Relaxed structures: In2Al2P3Sb

In In2Al2P3Sb, every P atom was replaced by N or As. Each began in the structure of In2Al2P3Sb, and the atoms and the lattice relaxed within its symmetry.

In2Al2N3Sb (R3m), unstable to distortion according to a learned potential, relaxed in PBEsol (VASP):
{"group": "R3m", "cell": {"a": 3.22, "c": 43.214}, "sites": [["Al", "3a", 0, 0, 0.0239], ["Al", "3a", 0, 0, 0.4856], ["In", "3a", 0, 0, 0.2164], ["In", "3a", 0, 0, 0.7543], ["N", "3a", 0, 0, 0.1645], ["N", "3a", 0, 0, 0.442], ["N", "3a", 0, 0, 0.7033], ["Sb", "3a", 0, 0, 0.9601]]}

In2Al2As3Sb (R3m), relaxed in r2SCAN (VASP):
{"group": "R3m", "cell": {"a": 4.237, "c": 41.867}, "sites": [["Al", "3a", 0, 0, 0.5013], ["Al", "3a", 0, 0, 0.996], ["As", "3a", 0, 0, 0.3122], ["As", "3a", 0, 0, 0.5598], ["As", "3a", 0, 0, 0.8177], ["In", "3a", 0, 0, 0.2489], ["In", "3a", 0, 0, 0.7547], ["Sb", "3a", 0, 0, 0.0594]]}

In2Al2As3Sb (R3m), held on the lattice of In2Al2P3Sb, relaxed in r2SCAN (VASP):
{"group": "R3m", "cell": {"a": 4.115, "c": 40.939}, "sites": [["Al", "3a", 0, 0, 0.0043], ["Al", "3a", 0, 0, 0.4989], ["As", "3a", 0, 0, 0.182], ["As", "3a", 0, 0, 0.4404], ["As", "3a", 0, 0, 0.6876], ["In", "3a", 0, 0, 0.2448], ["In", "3a", 0, 0, 0.7508], ["Sb", "3a", 0, 0, 0.9412]]}

In2Al2As3Sb (R3m), held on the lattice of In2Al2P3Sb, relaxed in PBEsol (VASP):
{"group": "R3m", "cell": {"a": 4.098, "c": 40.852}, "sites": [["Al", "3a", 0, 0, 0.5011], ["Al", "3a", 0, 0, 0.9955], ["As", "3a", 0, 0, 0.3124], ["As", "3a", 0, 0, 0.5597], ["As", "3a", 0, 0, 0.818], ["In", "3a", 0, 0, 0.2493], ["In", "3a", 0, 0, 0.7554], ["Sb", "3a", 0, 0, 0.0587]]}
